Computed properties of Gd2CuPtAl8Ge4 (C2/m)

This crystal was derived from GdAuAl4Ge2 (R-3m) by replacing Au by Pt, then replacing 50% of the Pt by Cu in an ordered pattern.

Method
PBEsol: plane-wave DFT, gave the structure
HSE06: hybrid DFT, at the PBEsol geometry
MACE-MPA-0: machine-learned potential, relaxed for itself

Computing times, on virtual CPUs of a shared AMD EPYC server
Method | k-points | One run
PBEsol | 8×5×8 | 3.6 min on 4 CPUs
r2SCAN | 8×5×8 | 2.8 min on 6 CPUs
HSE06 | 8×5×8 | 4.8 min on 16 CPUs
HISS | 8×5×8 | 4 min on 16 CPUs
MACE-MPA-0 | n/a | under 1 s on 1 CPU
One run is the wall time to compute the 16-atom cell from scratch, at fixed geometry with those k-points, plus any analysis of its bands, orbitals and charges, which differs between methods.

PBEsol: Without U the 4f levels lie too near the Fermi level. HSE06: An open 4f shell can settle in one of several states, which need not be the lowest. HSE06 tends to make a metal's bands too wide and its moments too large, so a GGA is often nearer to measurement. Bulk Gd2CuPtAl8Ge4 was computed with parallel spins. At its relaxed geometry under PBEsol, one antiparallel start ends within 15 meV per magnetic atom, so the true order is left open.

Properties
Formation energy (eV/atom): PBEsol gives −0.534, MACE-MPA-0 gives −0.504
Spin moment per atom (μB): PBEsol gives 0.88, HSE06 gives 0.89
Volume per atom (Å³): PBEsol gives 18.98, MACE-MPA-0 gives 19.51
Bulk modulus (GPa): MACE-MPA-0 gives 80

It has no band gap in PBEsol. It has none in HSE06 or HISS either.

Stability
At 0 K, PBEsol finds no imaginary vibration at the zone centre.

Structure
The crystal is monoclinic (C2/m). Its primitive cell in POSCAR format:
Gd2CuPtAl8Ge4
1.0
-4.1357 0 0
0 -7.1555 -0.0034
2.0679 1.1974 10.264
Al Ge Gd Cu Pt
8 4 2 1 1
Direct
0.2871 0.0929 0.5741
0.7858 0.5988 0.5716
0.7142 0.9012 0.4284
0.2129 0.4071 0.4259
0.1304 0.7106 0.2607
0.6275 0.21 0.255
0.8725 0.29 0.745
0.3696 0.7894 0.7393
0.4173 0.1357 0.8346
0.9157 0.6412 0.8314
0.5843 0.8588 0.1686
0.0827 0.3643 0.1654
0.0014 0.0004 0.0028
0.4986 0.4996 0.9972
0.25 0.75 0.5
0.75 0.25 0.5